Relaxed structures: Sb4S3Se3

A uniaxial stress strained Sb4S3Se3 along [010]. Positive strain is tensile. Indices refer to the conventional cell of the ordered crystal (Pm). The atoms and the rest of the lattice relaxed, so that the only stress is the imposed one.

Sb4S3Se3 (Pm), relaxed in r2SCAN+D3(BJ) (VASP):
{"group": "Pm", "cell": {"a": 11.363, "b": 3.912, "c": 11.721, "beta": 91.68}, "sites": [["S", "1a", 0.4452, 0, 0.1209], ["S", "1a", 0.6856, 0, 0.2968], ["S", "1a", 0.7961, 0, 0.7975], ["S", "1b", 0.3139, 0.5, 0.7065], ["S", "1b", 0.5589, 0.5, 0.884], ["S", "1b", 0.8754, 0.5, 0.0456], ["Sb", "1a", 0.038, 0, 0.1414], ["Sb", "1a", 0.4639, 0, 0.6519], ["Sb", "1a", 0.6751, 0, 0.9737], ["Sb", "1a", 0.8274, 0, 0.4684], ["Sb", "1b", 0.1739, 0.5, 0.5338], ["Sb", "1b", 0.3373, 0.5, 0.0255], ["Sb", "1b", 0.5373, 0.5, 0.3525], ["Sb", "1b", 0.9512, 0.5, 0.8511], ["Se", "1a", 0.0551, 0, 0.6341], ["Se", "1a", 0.1238, 0, 0.9384], ["Se", "1a", 0.3692, 0, 0.4468], ["Se", "1b", 0.1997, 0.5, 0.2083], ["Se", "1b", 0.6307, 0.5, 0.558], ["Se", "1b", 0.9424, 0.5, 0.3649]]}

Sb4S3Se3 (Pm), -0.5% uniaxial strain along [010], relaxed in r2SCAN+D3(BJ) (VASP):
{"group": "Pm", "cell": {"a": 11.388, "b": 3.894, "c": 11.738, "beta": 91.69}, "sites": [["S", "1a", 0.4457, 0, 0.1214], ["S", "1a", 0.6859, 0, 0.2967], ["S", "1a", 0.7959, 0, 0.7974], ["S", "1b", 0.3136, 0.5, 0.7065], ["S", "1b", 0.5585, 0.5, 0.8833], ["S", "1b", 0.8755, 0.5, 0.0455], ["Sb", "1a", 0.0379, 0, 0.1412], ["Sb", "1a", 0.4638, 0, 0.6517], ["Sb", "1a", 0.6749, 0, 0.9731], ["Sb", "1a", 0.8275, 0, 0.468], ["Sb", "1b", 0.1739, 0.5, 0.5342], ["Sb", "1b", 0.3371, 0.5, 0.0262], ["Sb", "1b", 0.5375, 0.5, 0.3527], ["Sb", "1b", 0.9512, 0.5, 0.8512], ["Se", "1a", 0.0547, 0, 0.6344], ["Se", "1a", 0.1238, 0, 0.9385], ["Se", "1a", 0.3694, 0, 0.4469], ["Se", "1b", 0.1998, 0.5, 0.2084], ["Se", "1b", 0.6307, 0.5, 0.5578], ["Se", "1b", 0.9429, 0.5, 0.3646]]}

Sb4S3Se3 (Pm), -0.5% uniaxial strain along [010], relaxed in PBE+D3(BJ) (VASP):
{"group": "Pm", "cell": {"a": 11.16, "b": 3.898, "c": 11.446, "beta": 91.59}, "sites": [["S", "1a", 0.4479, 0, 0.1216], ["S", "1a", 0.6898, 0, 0.2902], ["S", "1a", 0.7936, 0, 0.7917], ["S", "1b", 0.3095, 0.5, 0.7124], ["S", "1b", 0.5574, 0.5, 0.8812], ["S", "1b", 0.8709, 0.5, 0.0481], ["Sb", "1a", 0.0386, 0, 0.1478], ["Sb", "1a", 0.4625, 0, 0.6587], ["Sb", "1a", 0.6754, 0, 0.9802], ["Sb", "1a", 0.8269, 0, 0.4766], ["Sb", "1b", 0.1729, 0.5, 0.5256], ["Sb", "1b", 0.3374, 0.5, 0.018], ["Sb", "1b", 0.5383, 0.5, 0.3452], ["Sb", "1b", 0.9508, 0.5, 0.8465], ["Se", "1a", 0.0521, 0, 0.6358], ["Se", "1a", 0.1285, 0, 0.9375], ["Se", "1a", 0.3658, 0, 0.4451], ["Se", "1b", 0.2039, 0.5, 0.215], ["Se", "1b", 0.6335, 0.5, 0.5592], ["Se", "1b", 0.9443, 0.5, 0.3637]]}

Sb4S3Se3 (Pm), +0.5% uniaxial strain along [010], relaxed in r2SCAN+D3(BJ) (VASP):
{"group": "Pm", "cell": {"a": 11.338, "b": 3.933, "c": 11.701, "beta": 91.68}, "sites": [["S", "1a", 0.4446, 0, 0.1202], ["S", "1a", 0.6852, 0, 0.2969], ["S", "1a", 0.7962, 0, 0.7976], ["S", "1b", 0.3141, 0.5, 0.7064], ["S", "1b", 0.5595, 0.5, 0.8846], ["S", "1b", 0.8753, 0.5, 0.0459], ["Sb", "1a", 0.0381, 0, 0.1417], ["Sb", "1a", 0.464, 0, 0.6521], ["Sb", "1a", 0.6754, 0, 0.9744], ["Sb", "1a", 0.8272, 0, 0.469], ["Sb", "1b", 0.174, 0.5, 0.5333], ["Sb", "1b", 0.3374, 0.5, 0.0246], ["Sb", "1b", 0.5371, 0.5, 0.3523], ["Sb", "1b", 0.9512, 0.5, 0.851], ["Se", "1a", 0.0557, 0, 0.6337], ["Se", "1a", 0.1237, 0, 0.9381], ["Se", "1a", 0.3692, 0, 0.4466], ["Se", "1b", 0.1996, 0.5, 0.2081], ["Se", "1b", 0.6307, 0.5, 0.5582], ["Se", "1b", 0.9417, 0.5, 0.3653]]}

Sb4S3Se3 (Pm), +0.5% uniaxial strain along [010], relaxed in PBE+D3(BJ) (VASP):
{"group": "Pm", "cell": {"a": 11.117, "b": 3.937, "c": 11.41, "beta": 91.58}, "sites": [["S", "1a", 0.4467, 0, 0.1204], ["S", "1a", 0.689, 0, 0.2904], ["S", "1a", 0.7941, 0, 0.792], ["S", "1b", 0.3101, 0.5, 0.7122], ["S", "1b", 0.5586, 0.5, 0.8822], ["S", "1b", 0.871, 0.5, 0.0487], ["Sb", "1a", 0.0388, 0, 0.1484], ["Sb", "1a", 0.4627, 0, 0.659], ["Sb", "1a", 0.6758, 0, 0.9814], ["Sb", "1a", 0.8266, 0, 0.4774], ["Sb", "1b", 0.173, 0.5, 0.5247], ["Sb", "1b", 0.3376, 0.5, 0.0165], ["Sb", "1b", 0.5379, 0.5, 0.3449], ["Sb", "1b", 0.9508, 0.5, 0.8463], ["Se", "1a", 0.0533, 0, 0.6352], ["Se", "1a", 0.1283, 0, 0.9371], ["Se", "1a", 0.3658, 0, 0.4446], ["Se", "1b", 0.2037, 0.5, 0.2147], ["Se", "1b", 0.6333, 0.5, 0.5596], ["Se", "1b", 0.9428, 0.5, 0.3643]]}

Sb4S3Se3 (Pm), +1% uniaxial strain along [010], relaxed in r2SCAN+D3(BJ) (VASP):
{"group": "Pm", "cell": {"a": 11.313, "b": 3.953, "c": 11.683, "beta": 91.67}, "sites": [["S", "1a", 0.4441, 0, 0.1196], ["S", "1a", 0.6849, 0, 0.2969], ["S", "1a", 0.7964, 0, 0.7977], ["S", "1b", 0.3144, 0.5, 0.7063], ["S", "1b", 0.5599, 0.5, 0.8853], ["S", "1b", 0.8753, 0.5, 0.0461], ["Sb", "1a", 0.0383, 0, 0.1419], ["Sb", "1a", 0.4641, 0, 0.6522], ["Sb", "1a", 0.6756, 0, 0.975], ["Sb", "1a", 0.8271, 0, 0.4695], ["Sb", "1b", 0.174, 0.5, 0.5328], ["Sb", "1b", 0.3376, 0.5, 0.0238], ["Sb", "1b", 0.537, 0.5, 0.3522], ["Sb", "1b", 0.9512, 0.5, 0.8509], ["Se", "1a", 0.0561, 0, 0.6334], ["Se", "1a", 0.1236, 0, 0.9379], ["Se", "1a", 0.3691, 0, 0.4464], ["Se", "1b", 0.1995, 0.5, 0.2079], ["Se", "1b", 0.6307, 0.5, 0.5584], ["Se", "1b", 0.9411, 0.5, 0.3656]]}

Sb4S3Se3 (Pm), +1% uniaxial strain along [010], relaxed in PBE+D3(BJ) (VASP):
{"group": "Pm", "cell": {"a": 11.095, "b": 3.956, "c": 11.391, "beta": 91.58}, "sites": [["S", "1a", 0.446, 0, 0.1198], ["S", "1a", 0.6886, 0, 0.2905], ["S", "1a", 0.7943, 0, 0.7921], ["S", "1b", 0.3104, 0.5, 0.7121], ["S", "1b", 0.5592, 0.5, 0.8828], ["S", "1b", 0.8711, 0.5, 0.0489], ["Sb", "1a", 0.0389, 0, 0.1486], ["Sb", "1a", 0.4628, 0, 0.6591], ["Sb", "1a", 0.6759, 0, 0.982], ["Sb", "1a", 0.8264, 0, 0.4779], ["Sb", "1b", 0.173, 0.5, 0.5242], ["Sb", "1b", 0.3377, 0.5, 0.0157], ["Sb", "1b", 0.5377, 0.5, 0.3447], ["Sb", "1b", 0.9509, 0.5, 0.8463], ["Se", "1a", 0.0539, 0, 0.6349], ["Se", "1a", 0.1282, 0, 0.9368], ["Se", "1a", 0.3658, 0, 0.4444], ["Se", "1b", 0.2036, 0.5, 0.2145], ["Se", "1b", 0.6332, 0.5, 0.5599], ["Se", "1b", 0.9421, 0.5, 0.3646]]}

Sb4S3Se3 (Pm), +1% uniaxial strain along [010], other dimensions held, relaxed in r2SCAN+D3(BJ) (VASP):
{"group": "Pm", "cell": {"a": 11.367, "b": 3.953, "c": 11.717, "beta": 91.69}, "sites": [["S", "1a", 0.4437, 0, 0.1198], ["S", "1a", 0.6845, 0, 0.2976], ["S", "1a", 0.7967, 0, 0.7982], ["S", "1b", 0.3149, 0.5, 0.7058], ["S", "1b", 0.5602, 0.5, 0.8853], ["S", "1b", 0.8758, 0.5, 0.0459], ["Sb", "1a", 0.0381, 0, 0.1412], ["Sb", "1a", 0.4643, 0, 0.6515], ["Sb", "1a", 0.6756, 0, 0.9742], ["Sb", "1a", 0.8271, 0, 0.4687], ["Sb", "1b", 0.1745, 0.5, 0.5336], ["Sb", "1b", 0.3372, 0.5, 0.0248], ["Sb", "1b", 0.537, 0.5, 0.3529], ["Sb", "1b", 0.9512, 0.5, 0.8514], ["Se", "1a", 0.0566, 0, 0.6333], ["Se", "1a", 0.123, 0, 0.9379], ["Se", "1a", 0.3696, 0, 0.4464], ["Se", "1b", 0.1989, 0.5, 0.2074], ["Se", "1b", 0.6303, 0.5, 0.5585], ["Se", "1b", 0.9408, 0.5, 0.3656]]}

Sb4S3Se3 (Pm), +1% uniaxial strain along [010], other dimensions held, relaxed in PBE+D3(BJ) (VASP):
{"group": "Pm", "cell": {"a": 11.138, "b": 3.956, "c": 11.428, "beta": 91.58}, "sites": [["S", "1a", 0.4461, 0, 0.1199], ["S", "1a", 0.6882, 0, 0.2911], ["S", "1a", 0.7947, 0, 0.7925], ["S", "1b", 0.3109, 0.5, 0.7116], ["S", "1b", 0.5591, 0.5, 0.8829], ["S", "1b", 0.8714, 0.5, 0.0486], ["Sb", "1a", 0.0387, 0, 0.1479], ["Sb", "1a", 0.4629, 0, 0.6583], ["Sb", "1a", 0.6759, 0, 0.981], ["Sb", "1a", 0.8265, 0, 0.4769], ["Sb", "1b", 0.1731, 0.5, 0.5252], ["Sb", "1b", 0.3377, 0.5, 0.0169], ["Sb", "1b", 0.5378, 0.5, 0.3456], ["Sb", "1b", 0.9509, 0.5, 0.8468], ["Se", "1a", 0.0539, 0, 0.6348], ["Se", "1a", 0.1278, 0, 0.9369], ["Se", "1a", 0.366, 0, 0.4445], ["Se", "1b", 0.203, 0.5, 0.214], ["Se", "1b", 0.6331, 0.5, 0.5598], ["Se", "1b", 0.9423, 0.5, 0.3647]]}
